Relaxed structures: WSb2S

Films of WSb2S with (010) faces were cut to different thicknesses. Each has the bulk's composition, and bare surfaces. Indices refer to the conventional cell of the ordered crystal (C2/m). The in-plane lattice was held at the bulk's, and all atoms relaxed.

WSb2S (C2/m), relaxed in PBEsol:
{"group": "C2/m", "cell": {"a": 18.168, "b": 3.176, "c": 6.488, "beta": 95.61}, "sites": [["S", "4i", 0.154, 0.5, 0.4075], ["Sb", "4i", 0.0178, 0, 0.7883], ["Sb", "4i", 0.1718, 0, 0.921], ["W", "4i", 0.2438, 0, 0.3291]]}

The (010) surface of WSb2S (C2/m), 4.8 Å film, relaxed in r2SCAN:
24
Lattice="6.5472 0.0693 0 -1.5936 18.438 0 0 0 16.1762" pbc="T T F"
S 2.523 3.128 6.257
S 2.43 15.379 6.257
Sb -0.021 6.016 6.638
Sb 4.975 12.491 6.638
Sb 0.593 8.849 6.653
Sb 4.36 9.658 6.653
W 4.135 4.639 6.883
W 0.818 13.868 6.883
Sb 5.244 0.355 8.088
Sb 5.987 3.048 8.088
W 1.817 4.433 8.088
S 3.178 6.418 8.088
S 1.776 12.089 8.088
W 3.137 14.075 8.088
Sb -1.034 15.46 8.088
Sb -0.291 18.153 8.088
W 4.135 4.639 9.293
W 0.818 13.868 9.293
Sb -0.021 6.016 9.539
Sb 0.593 8.849 9.523
Sb 4.36 9.658 9.523
Sb 4.975 12.491 9.539
S 2.523 3.128 9.919
S 2.43 15.379 9.919

The (010) surface of WSb2S (C2/m), 4.8 Å film, relaxed in PBEsol:
24
Lattice="6.4876 -0.0018 0 -1.7753 18.0809 0 0 0 16.1762" pbc="T T F"
S 2.213 2.912 6.291
S 2.499 15.167 6.291
Sb -0.269 5.845 6.644
Sb 4.981 12.235 6.644
Sb 0.498 8.64 6.661
Sb 4.215 9.439 6.661
W 3.828 4.433 6.886
W 0.885 13.646 6.886
Sb 5.135 0.035 8.088
Sb 5.645 2.807 8.088
W 1.514 4.251 8.088
S 2.887 6.225 8.088
S 1.826 11.855 8.088
W 3.198 13.828 8.088
Sb -0.933 15.272 8.088
Sb -0.422 18.045 8.088
W 3.828 4.433 9.291
W 0.885 13.646 9.291
Sb -0.269 5.845 9.532
Sb 0.498 8.64 9.515
Sb 4.215 9.439 9.515
Sb 4.981 12.235 9.532
S 2.213 2.912 9.885
S 2.499 15.167 9.885

The (010) surface of WSb2S (C2/m), 6.4 Å film, relaxed in r2SCAN:
32
Lattice="6.5472 0.0693 0 -1.5936 18.438 0 0 0 17.7642" pbc="T T F"
S 3.027 3.309 6.272
S 1.927 15.198 6.272
Sb 0.122 6.078 6.408
Sb 4.831 12.43 6.408
Sb 0.612 8.967 6.468
Sb 4.342 9.541 6.468
W 4.434 4.794 7.203
W 0.519 13.713 7.203
W 1.813 4.523 8.051
S 3.145 6.477 8.148
S 1.808 12.031 8.148
W 3.141 13.984 8.051
Sb 6.009 2.937 8.425
Sb -1.055 15.571 8.425
Sb 4.749 0.185 8.481
Sb 0.205 18.322 8.481
Sb -0.259 6.352 9.339
Sb 1.002 9.103 9.283
Sb 3.952 9.404 9.283
Sb 5.212 12.156 9.339
S 2.605 2.812 9.616
S 2.348 15.696 9.616
W 3.937 4.765 9.713
W 1.016 13.743 9.713
W 1.316 4.494 10.561
W 3.637 14.013 10.561
Sb 5.139 0.322 11.296
Sb -0.185 18.186 11.296
Sb 5.628 3.211 11.356
Sb -0.674 15.297 11.356
S 2.723 5.979 11.492
S 2.23 12.528 11.492

The (010) surface of WSb2S (C2/m), 6.4 Å film, relaxed in PBEsol:
32
Lattice="6.4876 -0.0018 0 -1.7753 18.0809 0 0 0 17.7642" pbc="T T F"
S 2.977 3.217 6.294
S 1.735 14.862 6.294
Sb 0.118 6.009 6.377
Sb 4.594 12.07 6.377
Sb 0.548 8.885 6.537
Sb 4.164 9.194 6.537
W 4.382 4.699 7.225
W 0.33 13.38 7.225
W 1.738 4.419 8.034
W 2.975 13.66 8.034
S 3.068 6.353 8.194
S 1.645 11.726 8.194
Sb 4.729 0.081 8.411
Sb 5.905 2.807 8.426
Sb -1.193 15.272 8.426
Sb -0.017 17.998 8.411
Sb -0.305 6.232 9.338
Sb 5.017 11.847 9.338
Sb 0.871 8.958 9.354
Sb 3.842 9.122 9.354
S 2.532 2.685 9.57
S 2.18 15.394 9.57
W 3.862 4.62 9.73
W 0.85 13.46 9.73
W 1.218 4.34 10.539
W 3.495 13.739 10.539
Sb 5.052 0.153 11.227
Sb -0.339 17.926 11.227
Sb 5.482 3.03 11.387
Sb -0.769 15.049 11.387
S 2.623 5.822 11.471
S 2.09 12.257 11.471

The (010) surface of WSb2S (C2/m), 7.9 Å film, relaxed in r2SCAN:
40
Lattice="6.5472 0.0693 0 -1.5936 18.438 0 0 0 19.3523" pbc="T T F"
S 2.709 3.221 6.221
S 2.245 15.286 6.221
Sb 0.064 6.031 6.374
Sb 4.889 12.476 6.374
Sb 0.53 8.845 6.6
Sb 4.424 9.662 6.6
W 4.216 4.793 6.802
W 0.738 13.714 6.802
Sb 5.915 3.201 8.033
W 1.872 4.545 8.006
W 3.081 13.963 8.006
Sb -0.961 15.306 8.033
S 3.302 6.448 8.107
S 1.651 12.06 8.107
Sb 5.146 0.444 8.236
Sb -0.193 18.063 8.236
S 2.493 2.957 9.676
W 4.04 4.806 9.676
Sb 0.04 6.031 9.676
Sb 0.588 8.852 9.676
Sb 4.365 9.656 9.676
Sb 4.913 12.476 9.676
W 0.913 13.702 9.676
S 2.461 15.55 9.676
Sb 5.146 0.444 11.116
Sb -0.193 18.063 11.116
S 3.302 6.448 11.245
S 1.651 12.06 11.245
Sb 5.915 3.201 11.319
W 1.872 4.545 11.346
W 3.081 13.963 11.346
Sb -0.961 15.306 11.319
W 4.216 4.793 12.55
W 0.738 13.714 12.55
Sb 0.53 8.845 12.752
Sb 4.424 9.662 12.752
Sb 0.064 6.031 12.979
Sb 4.889 12.476 12.979
S 2.709 3.221 13.131
S 2.245 15.286 13.131

The (010) surface of WSb2S (C2/m), 7.9 Å film, relaxed in PBEsol:
40
Lattice="6.4876 -0.0018 0 -1.7753 18.0809 0 0 0 19.3523" pbc="T T F"
S 2.593 3.022 6.317
S 2.12 15.057 6.317
Sb 0.003 5.915 6.437
Sb 4.71 12.164 6.437
Sb 0.461 8.726 6.632
Sb 4.252 9.353 6.632
W 4.089 4.628 6.825
W 0.623 13.451 6.825
W 1.755 4.407 8.04
W 2.957 13.672 8.04
Sb 5.765 3.016 8.057
S 3.194 6.294 8.125
S 1.518 11.785 8.125
Sb -1.053 15.063 8.057
Sb 5.029 0.252 8.244
Sb -0.317 17.827 8.244
S 2.389 2.8 9.676
W 3.928 4.644 9.676
Sb -0.052 5.927 9.676
Sb 0.522 8.737 9.676
Sb 4.19 9.343 9.676
Sb 4.764 12.152 9.676
W 0.785 13.435 9.676
S 2.323 15.279 9.676
Sb 5.029 0.252 11.108
Sb -0.317 17.827 11.108
S 3.194 6.294 11.227
S 1.518 11.785 11.227
Sb 5.765 3.016 11.296
W 1.755 4.407 11.312
W 2.957 13.672 11.312
Sb -1.053 15.063 11.296
W 4.089 4.628 12.527
W 0.623 13.451 12.527
Sb 0.461 8.726 12.72
Sb 4.252 9.353 12.72
Sb 0.003 5.915 12.916
Sb 4.71 12.164 12.916
S 2.593 3.022 13.036
S 2.12 15.057 13.036
